Crystal record: Be3MnAu3Ag (R3)

This crystal was modelled from Be3MnAu3Hg (R3; itself made from AuBe by substitution) by replacing Hg by Ag.

How was it computed?
VASP relaxed the cell in PBEsol, with PBE PAW potentials (Be, Mn_pv, Ag, Au), a 520 eV cutoff, Gaussian smearing of 0.1 eV. A copy was also relaxed with the machine-learned potential PET-OMat-S.

Computing times, on virtual CPUs of a shared server
Method | k-points | One run
PBEsol (VASP) | 5×5×5 | 3 min on 8 CPUs
PET-OMat-S | n/a | under 1 s on 1 CPU
One run is the wall time to compute the 16-atom cell from scratch, at fixed geometry with those k-points, plus any analysis of its bands, orbitals and charges, which differs between methods.

A machine-learned potential finds that this structure, once disturbed, distorts and gains at least 20 meV per atom. The density of states is a broadened average over interpolated bands, and can be 20% or more from the value at the Fermi level itself. The formation energy's elemental references include antiferromagnetic fcc Mn. Bulk Be3MnAu3Ag was computed with one antiparallel order, which can lower its symmetry. At its relaxed geometry under PBEsol, the parallel order ends within 15 meV per magnetic atom, so the true order is left open.

Where are the atoms?
The crystal is trigonal (R3). Its 16-atom cell in extended XYZ format, in Å:
16
Lattice="-3.489 2.0144 5.1005 3.489 2.0144 5.1005 0 4.0287 -5.1005" pbc="T T T"
Be 1.238 5.912 3.364
Be -2.25 4.159 3.364
Be 1.012 2.015 3.364
Be 1.238 1.883 0.814
Be 1.239 6.174 0.814
Be -2.477 4.029 0.814
Mn 0 4.029 -0.256
Mn 0 4.029 7.394
Au -0.931 6.65 4.517
Au -1.804 1.912 4.517
Au 2.735 3.525 4.517
Au -0.931 2.621 1.966
Au 1.685 3.926 1.966
Au -0.753 5.539 1.966
Ag 0 4.029 -2.985
Ag 0 4.029 4.666

What does the calculation predict?
Formation energy (eV/atom): PBEsol gives −0.022, PET-OMat-S gives −0.035
Volume per atom (Å³): PBEsol gives 13.44, PET-OMat-S gives 14.04
Density of states within 0.4 eV of E_F (states/eV per atom): PBEsol gives 0.30

It has no band gap in PBEsol.

What is known of its stability?
At 0 K, PET-OMat-S finds it unstable against strain.